Relaxed structures: YSi2NbO8

In YSi2NbO8, every Si atom was replaced by Ti or Ge. Each began in the structure of YSi2NbO8, and the atoms and the lattice relaxed within its symmetry.

YTi2NbO8 (I-4), held on the lattice of YSi2NbO8, relaxed in PBEsol (GPAW):
{"group": "I-4", "cell": {"a": 4.736, "c": 10.599}, "sites": [["Nb", "2c", 0, 0.5, 0.25], ["O", "8g", 0.1891, 0.2475, 0.0986], ["O", "8g", 0.2054, 0.7732, 0.6689], ["Ti", "2a", 0, 0, 0], ["Ti", "2d", 0, 0.5, 0.75], ["Y", "2b", 0, 0, 0.5]]}
